Relaxed structures: RuCoSi

In RuCoSi, every Ru atom was replaced by Pd or Ir. Each began in the structure of RuCoSi, and the atoms and the lattice relaxed within its symmetry.

RuCoSi (Pm), relaxed in PBEsol (VASP):
{"group": "Pm", "cell": {"a": 5.192, "b": 3.799, "c": 7.123, "beta": 90.99}, "sites": [["Co", "1a", 0.6767, 0, 0.0661], ["Co", "1b", 0.3421, 0.5, 0.9401], ["Co", "1b", 0.8342, 0.5, 0.5667], ["Co", "1b", 0.9721, 0.5, 0.2042], ["Ru", "1a", 0.0268, 0, 0.7932], ["Ru", "1a", 0.1542, 0, 0.4267], ["Ru", "1a", 0.528, 0, 0.715], ["Ru", "1b", 0.479, 0.5, 0.2825], ["Si", "1a", 0.2257, 0, 0.099], ["Si", "1a", 0.7059, 0, 0.3988], ["Si", "1b", 0.2778, 0.5, 0.6114], ["Si", "1b", 0.7776, 0.5, 0.8963]]}

RuCoSi (Pm), relaxed in r2SCAN+rVV10 (VASP):
{"group": "Pm", "cell": {"a": 5.237, "b": 3.797, "c": 7.11, "beta": 91.11}, "sites": [["Co", "1a", 0.675, 0, 0.0653], ["Co", "1b", 0.345, 0.5, 0.9412], ["Co", "1b", 0.8354, 0.5, 0.5663], ["Co", "1b", 0.9705, 0.5, 0.2013], ["Ru", "1a", 0.028, 0, 0.7955], ["Ru", "1a", 0.1517, 0, 0.4264], ["Ru", "1a", 0.5292, 0, 0.713], ["Ru", "1b", 0.4785, 0.5, 0.2852], ["Si", "1a", 0.2304, 0, 0.1002], ["Si", "1a", 0.709, 0, 0.3975], ["Si", "1b", 0.2729, 0.5, 0.6136], ["Si", "1b", 0.7744, 0.5, 0.8946]]}

IrCoSi (Pm), spin-polarized, relaxed in r2SCAN+rVV10 (VASP) (doubtful):
{"group": "Pm", "cell": {"a": 5.384, "b": 3.818, "c": 7.135, "beta": 90.13}, "sites": [["Co", "1a", 0.663, 0, 0.9363], ["Co", "1b", 0.3434, 0.5, 0.0633], ["Co", "1b", 0.8388, 0.5, 0.4317], ["Co", "1b", 0.9673, 0.5, 0.8039], ["Ir", "1a", 0.0243, 0, 0.1894], ["Ir", "1a", 0.1513, 0, 0.5718], ["Ir", "1a", 0.5306, 0, 0.2937], ["Ir", "1b", 0.4813, 0.5, 0.7108], ["Si", "1a", 0.2432, 0, 0.8961], ["Si", "1a", 0.7219, 0, 0.6107], ["Si", "1b", 0.2709, 0.5, 0.3881], ["Si", "1b", 0.7639, 0.5, 0.1042]]}
